Relaxed structures: Li2GeMoO6

Shear strain was applied to Li2GeMoO6 between [11-20] and [1-100]. The strain is the decrease of the right angle between them, in hundredths of a radian. Indices refer to the conventional cell of the ordered crystal (R-3). Only the atoms relaxed in the strained cells.

Li2GeMoO6 (R-3), relaxed in WC (Quantum ESPRESSO):
{"group": "R-3", "cell": {"a": 5.024, "c": 13.102}, "sites": [["Ge", "3a", 0, 0, 0], ["Li", "6c", 0, 0, 0.2245], ["Mo", "3b", 0, 0, 0.5], ["O", "18f", 0.006, 0.3898, 0.7514]]}

Li2GeMoO6 (R-3), relaxed in MS2 (VASP):
{"group": "R-3", "cell": {"a": 5.011, "c": 13.136}, "sites": [["Ge", "3a", 0, 0, 0], ["Li", "6c", 0, 0, 0.2224], ["Mo", "3b", 0, 0, 0.5], ["O", "18f", 0.006, 0.3866, 0.7518]]}

Li2GeMoO6 (R-3), relaxed in optB88-vdW (SIESTA):
{"group": "R-3", "cell": {"a": 5.092, "c": 13.188}, "sites": [["Ge", "3a", 0, 0, 0], ["Li", "6c", 0, 0, 0.2299], ["Mo", "3b", 0, 0, 0.5], ["O", "18f", 0.004, 0.6183, 0.7515]]}

Li2GeMoO6 (R-3), +1.5% shear strain between [11-20] and [1-100], relaxed in PBEsol (VASP):
{"group": "P-1", "cell": {"a": 4.98, "b": 5.013, "c": 5.226, "alpha": 61.61, "beta": 61.68, "gamma": 60.65}, "sites": [["Ge", "1a", 0, 0, 0], ["Li", "2i", 0.2208, 0.2226, 0.3324], ["Mo", "1h", 0.5, 0.5, 0.5], ["O", "2i", 0.1342, 0.3609, 0.746], ["O", "2i", 0.2425, 0.8643, 0.2551], ["O", "2i", 0.3617, 0.7575, 0.7452]]}

Li2GeMoO6 (R-3), +1.5% shear strain between [11-20] and [1-100], relaxed in optB88-vdW (SIESTA):
{"group": "P-1", "cell": {"a": 5.059, "b": 5.092, "c": 5.278, "alpha": 61.43, "beta": 61.5, "gamma": 60.65}, "sites": [["Ge", "1a", 0, 0, 0], ["Li", "2i", 0.2283, 0.2312, 0.3081], ["Mo", "1h", 0.5, 0.5, 0.5], ["O", "2i", 0.1322, 0.3651, 0.7467], ["O", "2i", 0.2448, 0.8662, 0.2551], ["O", "2i", 0.3662, 0.7545, 0.7456]]}

Li2GeMoO6 (R-3), +3% shear strain between [11-20] and [1-100], relaxed in PBEsol (VASP):
{"group": "P-1", "cell": {"a": 4.948, "b": 5.013, "c": 5.215, "alpha": 61.82, "beta": 61.96, "gamma": 61.29}, "sites": [["Ge", "1a", 0, 0, 0], ["Li", "2i", 0.2192, 0.2226, 0.3321], ["Mo", "1h", 0.5, 0.5, 0.5], ["O", "2i", 0.1331, 0.3604, 0.7468], ["O", "2i", 0.243, 0.8638, 0.2555], ["O", "2i", 0.362, 0.7571, 0.745]]}

Li2GeMoO6 (R-3), +3% shear strain between [11-20] and [1-100], relaxed in optB88-vdW (SIESTA):
{"group": "P-1", "cell": {"a": 5.026, "b": 5.093, "c": 5.267, "alpha": 61.64, "beta": 61.78, "gamma": 61.29}, "sites": [["Ge", "1a", 0, 0, 0], ["Li", "2i", 0.2264, 0.232, 0.3068], ["Mo", "1h", 0.5, 0.5, 0.5], ["O", "2i", 0.131, 0.3646, 0.748], ["O", "2i", 0.2451, 0.8656, 0.2557], ["O", "2i", 0.3668, 0.754, 0.7452]]}

Li2GeMoO6 (R-3), +4.5% shear strain between [11-20] and [1-100], relaxed in PBEsol (VASP):
{"group": "P-1", "cell": {"a": 4.915, "b": 5.014, "c": 5.205, "alpha": 62.02, "beta": 62.24, "gamma": 61.95}, "sites": [["Ge", "1a", 0, 0, 0], ["Li", "2i", 0.2175, 0.2228, 0.3317], ["Mo", "1h", 0.5, 0.5, 0.5], ["O", "2i", 0.132, 0.3601, 0.7477], ["O", "2i", 0.2435, 0.8634, 0.2559], ["O", "2i", 0.3626, 0.7566, 0.7447]]}

Li2GeMoO6 (R-3), +4.5% shear strain between [11-20] and [1-100], relaxed in WC (Quantum ESPRESSO):
{"group": "P-1", "cell": {"a": 4.926, "b": 5.025, "c": 5.212, "alpha": 61.99, "beta": 62.21, "gamma": 61.95}, "sites": [["Ge", "1a", 0, 0, 0], ["Li", "2i", 0.2197, 0.225, 0.3251], ["Mo", "1h", 0.5, 0.5, 0.5], ["O", "2i", 0.132, 0.3603, 0.7483], ["O", "2i", 0.244, 0.8633, 0.2556], ["O", "2i", 0.3629, 0.756, 0.745]]}

Li2GeMoO6 (R-3), +4.5% shear strain between [11-20] and [1-100], relaxed in MS2 (VASP):
{"group": "P-1", "cell": {"a": 4.914, "b": 5.012, "c": 5.217, "alpha": 62.1, "beta": 62.32, "gamma": 61.95}, "sites": [["Ge", "1a", 0, 0, 0], ["Li", "2i", 0.2177, 0.2226, 0.3317], ["Mo", "1h", 0.5, 0.5, 0.5], ["O", "2i", 0.1294, 0.364, 0.7466], ["O", "2i", 0.2437, 0.8663, 0.2566], ["O", "2i", 0.366, 0.7563, 0.7444]]}

Li2GeMoO6 (R-3), +4.5% shear strain between [11-20] and [1-100], relaxed in optB88-vdW (SIESTA):
{"group": "P-1", "cell": {"a": 4.993, "b": 5.093, "c": 5.257, "alpha": 61.84, "beta": 62.06, "gamma": 61.95}, "sites": [["Ge", "1a", 0, 0, 0], ["Li", "2i", 0.2243, 0.2323, 0.3068], ["Mo", "1h", 0.5, 0.5, 0.5], ["O", "2i", 0.1298, 0.3642, 0.7492], ["O", "2i", 0.2454, 0.8652, 0.2562], ["O", "2i", 0.3675, 0.7537, 0.7447]]}
